TiPdNiSi (F-43m)

TiPdNiSi was built from TiPdNiAl (F-43m) by replacing Al by Si.

We optimised the atoms and lattice with plane-wave r2SCAN in our DFT code, keeping the symmetry. For comparison we relaxed it with PBEsol (our DFT code).

Computing times, on virtual CPUs of a shared AMD EPYC server
Method | k-points | One run
r2SCAN (our DFT code) | 11×11×11 | 20 s on 1 CPU
PBEsol (our DFT code) | 11×11×11 | 15 s on 1 CPU
OFR2 (VASP) | 11×11×11 | not given
r2SCAN+rVV10 (our DFT code) | 11×11×11 | 13 s on 1 CPU
HSE06 (our DFT code) | 9×9×9 | 24 s on 4 CPUs
RPA@r2SCAN (VASP) | n/a | not given
PBEsol+DMFT (w2dynamics) | 18×18×18 | not given
One run is the wall time to compute the 4-atom cell from scratch, at fixed geometry with those k-points, plus any analysis of its bands, orbitals and charges, which differs between methods. The RPA's time for a cell covers about twenty starts of its program, on the primitive cell and several k-meshes, which count as one run. DMFT's k-points and times are for primitive cells, which can have fewer atoms, and one run covers its bands and all the iterations of its loop.

A machine-learned potential finds that this structure, once disturbed, distorts and gains at least 36 meV per atom. The properties listed below are for a state with no moment on Ni. The plasma energy is the unscreened one, from the bands' slopes on the Fermi surface, which was sampled on a fine grid of its own, and not on the k-mesh. It is not the plasmon's energy, which is shifted by transitions between bands. Among metals that have been measured, Drude fits to optical data mostly come within 10% of such values for simple and noble metals. They are up to about 40% lower for transition metals and their compounds, and lower still for strongly correlated ones. The product ρλ of resistivity and mean free path follows from the Fermi surface alone, which was sampled on a fine grid of its own, and not on the k-mesh. It assumes one mean free path λ for all electrons, and gives neither ρ nor λ by itself. The smaller it is, the less resistivity a thin film's or wire's surfaces add. As a guide to real films it is rough: among metals that have been measured, fits to resistivity against thickness match it for some, and are larger for most, at times tenfold.

Cubic, F-43m (No. 216), with a = 5.967 Å
Si 4b (0, 0, 1/2)
Ti 4a (0, 0, 0)
Ni 4c (1/4, 1/4, 1/4)
Pd 4d (1/4, 1/4, 3/4)

Formation energy (eV/atom): r2SCAN gives −0.561, PBEsol gives −0.614
Volume per atom (Å³): r2SCAN gives 13.28, PBEsol gives 13.12
Drude plasma energy (mean over directions), in eV: r2SCAN gives 3.75, PBEsol gives 3.61
Resistivity times mean free path, ρλ (mean over directions), in 10⁻¹⁶ Ω m²: r2SCAN gives 13.0, PBEsol gives 12.9

It has no band gap in r2SCAN, and the states at the Fermi level are mainly Ti d and Ni d. It has none in HSE06 either. Dynamical mean-field theory (PBEsol+DMFT in w2dynamics; U = 8.5 eV and J = 0.93 eV on Ni d; U = 5.1 eV and J = 0.7 eV on Pd d; U = 3.7 eV and J = 0.57 eV on Ti d) describes the paramagnet at 600 K. Such results depend on U and J. The paramagnet is a Fermi liquid. It has a mass enhancement of 1.2 and no large unscreened d moment.

At 0 K, PBEsol finds it unstable against strain. The RPA's numerical error is about 5 meV per atom in a crystal with a clear gap and 15 in one without, or at times three times that, so it doesn't resolve smaller differences. Its formation energies count from magnetic elements whose own energies can be 0.1 to 0.2 eV per atom off. In RPA@r2SCAN (VASP), at the r2SCAN geometry, this crystal's formation energy from the elements is −0.525 eV/atom.